Crystal record: Ti8V4PdAu3 (Cm)

Ti8V4PdAu3 was derived from Ti2VAu (P42/mmc) by relaxing it anew from a structure of space group Ama2, then replacing 25% of the Au by Pd in an ordered pattern.

r2SCAN: meta-GGA DFT (our DFT code), gave the structure
HSE06: hybrid DFT (our DFT code), at the r2SCAN geometry
PBEsol: plane-wave DFT (our DFT code), relaxed for itself

Computing times, on virtual CPUs of a shared AMD EPYC server
Method | k-points | One run
r2SCAN (our DFT code) | 6×6×6 | 4.5 min on 2 CPUs
r2SCAN (VASP) | 6×6×6 | not given
PBEsol (our DFT code) | 6×6×6 | 2.2 min on 2 CPUs
HSE06 (our DFT code) | 6×6×6 | 4.1 min on 16 CPUs
HSE12s (our DFT code) | 6×6×6 | 5 min on 16 CPUs
One run is the wall time to compute the 16-atom cell from scratch, at fixed geometry with those k-points, plus any analysis of its bands, orbitals and charges, which differs between methods.

HSE06 tends to make a metal's bands too wide and its moments too large, so a GGA is often nearer to measurement. The density of states is a broadened average over interpolated bands, and can be 20% or more from the value at the Fermi level itself.

Property | Method and value
Formation energy (eV/atom) | r2SCAN gives −0.301, PBEsol gives −0.320
Volume per atom (Å³) | r2SCAN gives 15.48, PBEsol gives 15.13
Density of states within 0.4 eV of E_F (states/eV per atom) | r2SCAN gives 0.91, HSE06 gives 0.60, PBEsol gives 0.97

It has no band gap in r2SCAN, and the states at the Fermi level are mainly Ti d and V d. It has none in HSE06 or HSE12s either.

At 0 K, the machine-learned potential PET-OMAD-S finds no imaginary vibration at the zone centre.

The crystal is monoclinic (Cm). Its primitive cell in extended XYZ format, in Å:
16
Lattice="0 -0.0054 -7.0305 -4.999 3.5212 -3.5125 4.999 3.5212 -3.5125" pbc="T T T"
Ti 0.005 7.023 -14.029
Ti 0.005 3.53 -10.548
Ti -2.504 3.502 -10.517
Ti 2.494 3.53 -10.548
Ti -3.749 4.394 -7.851
Ti 1.25 4.412 -7.836
Ti -1.263 2.624 -7.855
Ti -1.237 6.145 -11.368
V -3.749 2.65 -6.114
V 1.25 2.679 -6.088
V -1.227 4.382 -6.093
V 3.727 4.382 -6.093
Pd 1.25 5.295 -12.258
Au 1.25 1.765 -8.747
Au -1.249 5.266 -8.744
Au -1.251 1.745 -5.232